Relaxed structures: PbCd6S7

In PbCd6S7, every Cd atom was replaced by Zn or Hg. Each began in the structure of PbCd6S7, and the atoms and the lattice relaxed within its symmetry.

PbCd6S7 (R3m), unstable to distortion according to a learned potential, relaxed in LDA (SIESTA):
{"group": "R3m", "cell": {"a": 4.081, "c": 72.44}, "sites": [["Cd", "3a", 0, 0, 0.2868], ["Cd", "3a", 0, 0, 0.4231], ["Cd", "3a", 0, 0, 0.5747], ["Cd", "3a", 0, 0, 0.711], ["Cd", "3a", 0, 0, 0.8627], ["Cd", "3a", 0, 0, 0.9989], ["Pb", "3a", 0, 0, 0.144], ["S", "3a", 0, 0, 0.0334], ["S", "3a", 0, 0, 0.1845], ["S", "3a", 0, 0, 0.3213], ["S", "3a", 0, 0, 0.4577], ["S", "3a", 0, 0, 0.6092], ["S", "3a", 0, 0, 0.7456], ["S", "3a", 0, 0, 0.8971]]}

PbZn6S7 (R3m), unstable to distortion according to a learned potential, relaxed in LDA (SIESTA):
{"group": "R3m", "cell": {"a": 3.777, "c": 68.315}, "sites": [["Pb", "3a", 0, 0, 0.1445], ["S", "3a", 0, 0, 0.0322], ["S", "3a", 0, 0, 0.1879], ["S", "3a", 0, 0, 0.3212], ["S", "3a", 0, 0, 0.4541], ["S", "3a", 0, 0, 0.6102], ["S", "3a", 0, 0, 0.7432], ["S", "3a", 0, 0, 0.8993], ["Zn", "3a", 0, 0, 0.2874], ["Zn", "3a", 0, 0, 0.4203], ["Zn", "3a", 0, 0, 0.5764], ["Zn", "3a", 0, 0, 0.7094], ["Zn", "3a", 0, 0, 0.8655], ["Zn", "3a", 0, 0, 0.9984]]}

PbHg6S7 (R3m), unstable to distortion according to a learned potential, relaxed in r2SCAN (VASP):
{"group": "R3m", "cell": {"a": 4.219, "c": 74.423}, "sites": [["Hg", "3a", 0, 0, 0.0011], ["Hg", "3a", 0, 0, 0.1382], ["Hg", "3a", 0, 0, 0.2887], ["Hg", "3a", 0, 0, 0.426], ["Hg", "3a", 0, 0, 0.5765], ["Hg", "3a", 0, 0, 0.7136], ["Pb", "3a", 0, 0, 0.8565], ["S", "3a", 0, 0, 0.1033], ["S", "3a", 0, 0, 0.2536], ["S", "3a", 0, 0, 0.3909], ["S", "3a", 0, 0, 0.5412], ["S", "3a", 0, 0, 0.6785], ["S", "3a", 0, 0, 0.816], ["S", "3a", 0, 0, 0.966]]}

PbHg6S7 (R3m), unstable to distortion according to a learned potential, relaxed in LDA (SIESTA):
{"group": "R3m", "cell": {"a": 4.126, "c": 72.25}, "sites": [["Hg", "3a", 0, 0, 0.2864], ["Hg", "3a", 0, 0, 0.4234], ["Hg", "3a", 0, 0, 0.574], ["Hg", "3a", 0, 0, 0.7109], ["Hg", "3a", 0, 0, 0.8618], ["Hg", "3a", 0, 0, 0.9987], ["Pb", "3a", 0, 0, 0.1443], ["S", "3a", 0, 0, 0.0337], ["S", "3a", 0, 0, 0.1848], ["S", "3a", 0, 0, 0.3214], ["S", "3a", 0, 0, 0.4585], ["S", "3a", 0, 0, 0.6091], ["S", "3a", 0, 0, 0.746], ["S", "3a", 0, 0, 0.8969]]}

PbHg6S7 (R3m), held on the lattice of PbCd6S7, relaxed in PBE (VASP):
{"group": "R3m", "cell": {"a": 4.218, "c": 74.528}, "sites": [["Hg", "3a", 0, 0, 0.2865], ["Hg", "3a", 0, 0, 0.424], ["Hg", "3a", 0, 0, 0.5739], ["Hg", "3a", 0, 0, 0.7115], ["Hg", "3a", 0, 0, 0.8615], ["Hg", "3a", 0, 0, 0.999], ["Pb", "3a", 0, 0, 0.1436], ["S", "3a", 0, 0, 0.034], ["S", "3a", 0, 0, 0.1836], ["S", "3a", 0, 0, 0.3214], ["S", "3a", 0, 0, 0.459], ["S", "3a", 0, 0, 0.6089], ["S", "3a", 0, 0, 0.7466], ["S", "3a", 0, 0, 0.8964]]}

PbHg6S7 (R3m), held on the lattice of PbCd6S7, relaxed in r2SCAN (VASP):
{"group": "R3m", "cell": {"a": 4.18, "c": 74.016}, "sites": [["Hg", "3a", 0, 0, 0.2865], ["Hg", "3a", 0, 0, 0.4237], ["Hg", "3a", 0, 0, 0.5741], ["Hg", "3a", 0, 0, 0.7114], ["Hg", "3a", 0, 0, 0.8618], ["Hg", "3a", 0, 0, 0.9989], ["Pb", "3a", 0, 0, 0.1437], ["S", "3a", 0, 0, 0.0339], ["S", "3a", 0, 0, 0.1839], ["S", "3a", 0, 0, 0.3215], ["S", "3a", 0, 0, 0.4587], ["S", "3a", 0, 0, 0.609], ["S", "3a", 0, 0, 0.7464], ["S", "3a", 0, 0, 0.8966]]}

PbHg6S7 (R3m), held on the lattice of PbCd6S7, relaxed in LDA (SIESTA):
{"group": "R3m", "cell": {"a": 4.081, "c": 72.448}, "sites": [["Hg", "3a", 0, 0, 0.2866], ["Hg", "3a", 0, 0, 0.4237], ["Hg", "3a", 0, 0, 0.5742], ["Hg", "3a", 0, 0, 0.7112], ["Hg", "3a", 0, 0, 0.8619], ["Hg", "3a", 0, 0, 0.9989], ["Pb", "3a", 0, 0, 0.1444], ["S", "3a", 0, 0, 0.0336], ["S", "3a", 0, 0, 0.1845], ["S", "3a", 0, 0, 0.3212], ["S", "3a", 0, 0, 0.4584], ["S", "3a", 0, 0, 0.6089], ["S", "3a", 0, 0, 0.746], ["S", "3a", 0, 0, 0.8966]]}
